Relaxed structures: ZrMoSe2Te2

A uniaxial stress strained ZrMoSe2Te2 along [001]. Positive strain is tensile. Indices refer to the conventional cell of the ordered crystal (Cm). The atoms and the rest of the lattice relaxed, so that the only stress is the imposed one.

ZrMoSe2Te2 (Cm), -1% uniaxial strain along [001], relaxed in PBE+D3(BJ) (GPAW):
{"group": "Cm", "cell": {"a": 14.464, "b": 3.215, "c": 6.274, "beta": 102.41}, "sites": [["Mo", "2a", 0.4988, 0, 0.1689], ["Se", "2a", 0.12, 0, 0.3815], ["Se", "2a", 0.3799, 0.5, 0.267], ["Te", "2a", 0.144, 0.5, 0.9266], ["Te", "2a", 0.3554, 0, 0.7779], ["Zr", "2a", 0.0008, 0, 0.6444]]}

ZrMoSe2Te2 (Cm), +1% uniaxial strain along [001], relaxed in PBE+D3(BJ) (GPAW):
{"group": "Cm", "cell": {"a": 14.337, "b": 3.21, "c": 6.4, "beta": 102.53}, "sites": [["Mo", "2a", 0.0012, 0.5, 0.8294], ["Se", "2a", 0.1211, 0, 0.7323], ["Se", "2a", 0.3789, 0.5, 0.6195], ["Te", "2a", 0.1438, 0.5, 0.2189], ["Te", "2a", 0.3568, 0, 0.0735], ["Zr", "2a", 0.4991, 0.5, 0.3601]]}

ZrMoSe2Te2 (Cm), +2% uniaxial strain along [001], relaxed in PBE+D3(BJ) (GPAW):
{"group": "Cm", "cell": {"a": 14.277, "b": 3.207, "c": 6.463, "beta": 102.63}, "sites": [["Mo", "2a", 0.0012, 0.5, 0.8284], ["Se", "2a", 0.1216, 0, 0.7322], ["Se", "2a", 0.3784, 0.5, 0.6197], ["Te", "2a", 0.1434, 0.5, 0.2175], ["Te", "2a", 0.3573, 0, 0.0734], ["Zr", "2a", 0.499, 0.5, 0.3624]]}

ZrMoSe2Te2 (Cm), +2% uniaxial strain along [001], other dimensions held, relaxed in PBE+D3(BJ) (GPAW):
{"group": "Cm", "cell": {"a": 14.412, "b": 3.213, "c": 6.464, "beta": 102.7}, "sites": [["Mo", "2a", 0.0011, 0.5, 0.8284], ["Se", "2a", 0.1205, 0, 0.7329], ["Se", "2a", 0.3796, 0.5, 0.6193], ["Te", "2a", 0.1425, 0.5, 0.2176], ["Te", "2a", 0.3582, 0, 0.0733], ["Zr", "2a", 0.4992, 0.5, 0.3621]]}
